Relaxed structures: Co3Ni4Cu

The amount of Rh in Co3Ni4Cu was varied, by putting it in place of one Co atom (next to 8 Co and 4 Cu) in cells of 32 and 16 atoms. In each cell the atoms and the lattice relaxed.

Co3Ni4Cu (P4mm), spin-polarized, relaxed in PBEsol:
{"group": "P4mm", "cell": {"a": 2.452, "c": 13.982}, "sites": [["Co", "1a", 0, 0, 0.5], ["Co", "1a", 0, 0, 0.7503], ["Co", "1b", 0.5, 0.5, 0.3805], ["Cu", "1a", 0, 0, 0.2496], ["Ni", "1a", 0, 0, 0.9989], ["Ni", "1b", 0.5, 0.5, 0.1212], ["Ni", "1b", 0.5, 0.5, 0.626], ["Ni", "1b", 0.5, 0.5, 0.8735]]}

Co3Ni4Cu (P4mm), spin-polarized, relaxed in r2SCAN:
{"group": "P4mm", "cell": {"a": 2.463, "c": 14.164}, "sites": [["Co", "1a", 0, 0, 0.5011], ["Co", "1a", 0, 0, 0.7513], ["Co", "1b", 0.5, 0.5, 0.3794], ["Cu", "1a", 0, 0, 0.2476], ["Ni", "1a", 0, 0, 0.9995], ["Ni", "1b", 0.5, 0.5, 0.1199], ["Ni", "1b", 0.5, 0.5, 0.626], ["Ni", "1b", 0.5, 0.5, 0.8753]]}

Rh substituting for Co (next to 8 Co and 4 Cu) in Co3Ni4Cu (P4mm), 8.33% Rh, spin-polarized, relaxed in PBEsol:
{"group": "I4mm", "cell": {"a": 4.923, "c": 28.081}, "sites": [["Co", "2a", 0, 0, 0.9399], ["Co", "4b", 0, 0.5, 0.4407], ["Co", "8c", 0.2455, 0.2455, 0.0015], ["Co", "8c", 0.2493, 0.2493, 0.6257], ["Cu", "8c", 0.2477, 0.2477, 0.8733], ["Ni", "2a", 0, 0, 0.0645], ["Ni", "2a", 0, 0, 0.1867], ["Ni", "2a", 0, 0, 0.3097], ["Ni", "2a", 0, 0, 0.5636], ["Ni", "2a", 0, 0, 0.6869], ["Ni", "2a", 0, 0, 0.8094], ["Ni", "4b", 0, 0.5, 0.064], ["Ni", "4b", 0, 0.5, 0.1868], ["Ni", "4b", 0, 0.5, 0.3095], ["Ni", "8c", 0.2498, 0.2498, 0.249], ["Rh", "2a", 0, 0, 0.4395]]}

Rh substituting for Co (next to 8 Co and 4 Cu) in Co3Ni4Cu (P4mm), 8.33% Rh, spin-polarized, relaxed in r2SCAN:
{"group": "I4mm", "cell": {"a": 4.954, "c": 28.364}, "sites": [["Co", "2a", 0, 0, 0.9399], ["Co", "4b", 0, 0.5, 0.4403], ["Co", "8c", 0.2464, 0.2464, 0.0018], ["Co", "8c", 0.2494, 0.2494, 0.6261], ["Cu", "8c", 0.2476, 0.2476, 0.8724], ["Ni", "2a", 0, 0, 0.0643], ["Ni", "2a", 0, 0, 0.1874], ["Ni", "2a", 0, 0, 0.3092], ["Ni", "2a", 0, 0, 0.5635], ["Ni", "2a", 0, 0, 0.6878], ["Ni", "2a", 0, 0, 0.809], ["Ni", "4b", 0, 0.5, 0.0639], ["Ni", "4b", 0, 0.5, 0.1876], ["Ni", "4b", 0, 0.5, 0.3089], ["Ni", "8c", 0.2497, 0.2497, 0.2493], ["Rh", "2a", 0, 0, 0.4387]]}

Rh substituting for Co (next to 8 Co and 4 Cu) in Co3Ni4Cu (P4mm), 16.7% Rh, spin-polarized, relaxed in PBEsol:
16
Lattice="-2.4688 2.4688 0 -2.4688 -2.4688 0 2.4688 0 14.1054" pbc="T T T"
Ni -1.234 1.234 1.648
Ni -1.234 -1.234 1.654
Cu -2.469 0 3.435
Cu 0 0 3.435
Rh -1.234 -1.234 5.335
Co -1.234 1.234 5.4
Co -2.469 0 7.139
Co 0 0 7.139
Ni -1.234 -1.234 8.886
Ni -1.234 1.234 8.885
Co -2.469 0 10.614
Co 0 0 10.614
Ni -1.234 -1.234 12.323
Ni -1.234 1.234 12.319
Ni -2.469 0 14.062
Ni 0 0 14.062

Rh substituting for Co (next to 8 Co and 4 Cu) in Co3Ni4Cu (P4mm), 16.7% Rh, spin-polarized, relaxed in r2SCAN:
16
Lattice="-2.4841 2.4841 0 -2.4841 -2.4841 0 2.4841 0 14.2643" pbc="T T T"
Ni -1.242 1.242 1.65
Ni -1.242 -1.242 1.66
Cu -2.484 0 3.448
Cu 0 0 3.448
Rh -1.242 -1.242 5.374
Co -1.242 1.242 5.448
Co -2.484 0 7.232
Co 0 0 7.232
Ni -1.242 -1.242 8.981
Ni -1.242 1.242 8.98
Co -2.484 0 10.745
Co 0 0 10.745
Ni -1.242 -1.242 12.489
Ni -1.242 1.242 12.484
Ni -2.484 0 14.232
Ni 0 0 14.232
